Relaxed structures: SrPdNiGa5

Shear strain was applied to SrPdNiGa5 between [100] and [001]. The strain is the decrease of the right angle between them, in hundredths of a radian. Indices refer to the conventional cell of the ordered crystal (Imm2). Only the atoms relaxed in the strained cells.

SrPdNiGa5 (Imm2), relaxed in PBEsol (GPAW):
{"group": "Imm2", "cell": {"a": 4.024, "b": 7.141, "c": 9.907}, "sites": [["Ga", "2b", 0, 0.5, 0.9915], ["Ga", "4d", 0, 0.1854, 0.3432], ["Ga", "4d", 0, 0.202, 0.6505], ["Ni", "2b", 0, 0.5, 0.7621], ["Pd", "2b", 0, 0.5, 0.2338], ["Sr", "2a", 0, 0, 0.9998]]}

SrPdNiGa5 (Imm2), +2.25% shear strain between [100] and [001], relaxed in PBEsol (GPAW):
{"group": "Cm", "cell": {"a": 10.611, "b": 7.141, "c": 4.024, "beta": 110.99}, "sites": [["Ga", "2a", 0.0085, 0.5, 0.0129], ["Ga", "4b", 0.1568, 0.3146, 0.6565], ["Ga", "4b", 0.3495, 0.2021, 0.3487], ["Ni", "2a", 0.2379, 0.5, 0.2355], ["Pd", "2a", 0.2663, 0, 0.7668], ["Sr", "2a", 0.0003, 0, 0.9998]]}

SrPdNiGa5 (Imm2), +4.5% shear strain between [100] and [001], relaxed in PBEsol (GPAW):
{"group": "Cm", "cell": {"a": 10.528, "b": 7.141, "c": 4.025, "beta": 109.87}, "sites": [["Ga", "2a", 0.0085, 0.5, 0.0172], ["Ga", "4b", 0.1567, 0.3146, 0.656], ["Ga", "4b", 0.3495, 0.2022, 0.348], ["Ni", "2a", 0.2379, 0.5, 0.2333], ["Pd", "2a", 0.2664, 0, 0.7675], ["Sr", "2a", 0.0003, 0, 0.9992]]}

SrPdNiGa5 (Imm2), +6.75% shear strain between [100] and [001], relaxed in PBEsol (GPAW):
{"group": "Cm", "cell": {"a": 10.446, "b": 7.141, "c": 4.026, "beta": 108.75}, "sites": [["Ga", "2a", 0.0085, 0.5, 0.0213], ["Ga", "4b", 0.1566, 0.3146, 0.6557], ["Ga", "4b", 0.3495, 0.2023, 0.3473], ["Ni", "2a", 0.2379, 0.5, 0.2311], ["Pd", "2a", 0.2666, 0, 0.7684], ["Sr", "2a", 0.0003, 0, 0.9987]]}
